Ag2HgSiO4 (Pc)

The starting structure is that of Ag2ZnGeO4 (Pc), with Ge replaced by Si and Zn replaced by Hg.

How was it computed?
VASP relaxed the cell in PBEsol, with PBE PAW potentials (O, Si, Ag, Hg), a 520 eV cutoff, Gaussian smearing of 0.02 eV. That geometry also served for the hybrid HSE06 (VASP). A copy was also relaxed with the machine-learned potential SevenNet-l3i5.

Computing times, on virtual CPUs of a shared server
Method | k-points | One run
PBEsol (VASP) | 6×4×4 | 5 min on 2 CPUs
HSE06 (VASP) | 3×2×2 | 9.7 min on 8 CPUs
SevenNet-l3i5 | n/a | under 1 s on 1 CPU
One run is the wall time to compute the 16-atom cell from scratch, at fixed geometry with those k-points, plus any analysis of its bands, orbitals and charges, which differs between methods.

Spin-orbit coupling is left out of the properties listed below, though the crystal holds Hg.

Where are the atoms?
The crystal is monoclinic (Pc). Its primitive cell in POSCAR format:
Ag2HgSiO4
1.0
0 5.3947 0.0012
-6.1813 0 0
0 -5.5138 6.7205
O Si Ag Hg
8 2 4 2
Direct
0.5684 0.3129 0.753
0.5684 0.6871 0.253
0.381 0.8473 0.453
0.381 0.1527 0.953
0.1132 0.5229 0.7452
0.9707 0.1525 0.5493
0.1132 0.4771 0.2452
0.9707 0.8475 0.0493
0.2618 0.7132 0.2514
0.2618 0.2868 0.7514
0.4475 0.21 0.4519
0.4475 0.79 0.9519
0.712 0.3299 0.2537
0.712 0.6701 0.7537
0.0436 0.7969 0.5344
0.0436 0.2031 0.0344

Si has 4 O at 1.65 to 1.66 Å; Ag has 4 O at 2.26 to 2.40 Å; Hg has 4 O at 2.25 to 2.35 Å.

What does the calculation predict?
Property | Method and value
Band gap (eV) | PBEsol gives 0.00, HSE06 gives 1.08
Formation energy (eV/atom) | PBEsol gives −1.122, SevenNet-l3i5 gives −1.094
Volume per atom (Å³) | PBEsol gives 14.01, SevenNet-l3i5 gives 15.05
Bulk modulus (GPa) | SevenNet-l3i5 gives 75

It has no band gap in PBEsol.

What is known of its stability?
At 0 K, SevenNet-l3i5 finds no imaginary vibration in a supercell of 64 atoms.